Trigonal ScZrH4 from first principles

ScZrH4 was modelled from ScTiH4 (R-3m; itself made from TiH2 by substitution) by replacing Ti by Zr.

How was it computed?
ABINIT relaxed the cell in PBEsol, with PseudoDojo v0.4.1 norm-conserving pseudopotentials, a 42 Ha cutoff and 0.1 eV Gaussian smearing. A copy was also relaxed with the machine-learned potential PET-MAD-S 1.6.

Computing times, on virtual CPUs of a shared server
Method | k-points | One run
PBEsol (ABINIT) | 13×13×13 | 4.5 min on 16 CPUs
r2SCAN (VASP) | 13×13×13 | not given
PET-MAD-S 1.6 | n/a | under 1 s on 1 CPU
One run is the wall time to compute the 6-atom cell from scratch, at fixed geometry with those k-points, plus any analysis of its bands, orbitals and charges, which differs between methods.

The density of states is a broadened average over interpolated bands, and can be 20% or more from the value at the Fermi level itself.

Where are the atoms?
The crystal is trigonal (R-3m). Its primitive cell in POSCAR format:
ScZrH4
1.0
1.675 -2.9013 0
-1.675 -2.9013 0
0 1.9342 -5.4783
H Sc Zr
4 1 1
Direct
0.6247 0.6247 0.8742
0.8753 0.8753 0.6259
0.1247 0.1247 0.3741
0.3753 0.3753 0.1258
0 0 0
0.5 0.5 0.5

What does the calculation predict?
Property | Method and value
Formation energy (eV/atom) | PBEsol gives −0.727, PET-MAD-S 1.6 gives −0.688
Volume per atom (Å³) | PBEsol gives 8.87, PET-MAD-S 1.6 gives 9.19
Bulk modulus (GPa) | PET-MAD-S 1.6 gives 89
Density of states at E_F (states/eV per atom) | PBEsol gives 0.25

It has no band gap in PBEsol, and the states at the Fermi level are mainly Zr d and Sc d.

What is known of its stability?
At 0 K, PET-MAD-S 1.6 finds no imaginary vibration in a supercell of 24 atoms.